Computed properties of Pb2SnSe4 (Ama2)

Pb2SnSe4 was derived from Sr2SnS4 (Ama2) by replacing Sr by Pb, then replacing S by Se.

We optimised the atoms and lattice with plane-wave PBE in Quantum ESPRESSO, keeping the symmetry. We then ran the hybrid PBE0@PBE (GPAW) and r2SCAN (GPAW) on the result. For comparison we relaxed it with the machine-learned potential MACE-MPA-0.

Computing times, on virtual CPUs of a shared server
Method | k-points | One run
PBE (Quantum ESPRESSO) | 3×5×5 | not given
r2SCAN (GPAW) | 3×5×5 | 19 min on 8 CPUs
PBE0@PBE (GPAW) | 2×3×3 | 3.7 min on 6 CPUs
MACE-MPA-0 | n/a | under 1 s on 1 CPU
One run is the wall time to compute the 14-atom cell from scratch, at fixed geometry with those k-points, plus any analysis of its bands, orbitals and charges, which differs between methods.

Spin-orbit coupling is left out of the properties listed below, though the crystal holds Pb. In PBE, the conduction edge lies off the points of symmetry and was only roughly located, which at times puts the electron mass 10% or more off. In PBE, the valence edge lies off the points of symmetry and was only roughly located, which at times puts the hole mass 10% or more off.

data_Pb2SnSe4
_symmetry_space_group_name_H-M 'Ama2'
_symmetry_Int_Tables_number 40
_cell_length_a 10.468
_cell_length_b 10.771
_cell_length_c 7.696
_cell_angle_alpha 90
_cell_angle_beta 90
_cell_angle_gamma 90
loop_
_atom_site_label
_atom_site_fract_x
_atom_site_fract_y
_atom_site_fract_z
Se1 0.0524 0.2667 0.3763
Se2 0.75 0.0523 0.4561
Se3 0.25 0.0596 0.0141
Pb1 0 0 0.2235
Pb2 0.25 0.1854 0.6467
Sn1 0.25 0.269 0.1777

Sn has 4 Se at 2.57 to 2.58 Å.

Property | Method and value
Band gap (eV) | PBE gives 1.28, PBE0@PBE gives 2.60, r2SCAN gives 1.58
Formation energy (eV/atom) | PBE gives −0.434, MACE-MPA-0 gives −0.453
Volume per atom (Å³) | PBE gives 30.99, MACE-MPA-0 gives 31.06
Bulk modulus (GPa) | MACE-MPA-0 gives 23
Harmonic-mean electron mass (m_e) | PBE gives 0.477
Harmonic-mean hole mass (m_e) | PBE gives 1.24

In PBE the gap is indirect; the valence edge is mainly Se p. AM05 in the program VASP disagrees on the harmonic-mean hole mass, giving 0.61 m_e.

At 0 K, MACE-MPA-0 finds no imaginary vibration in a supercell of 56 atoms.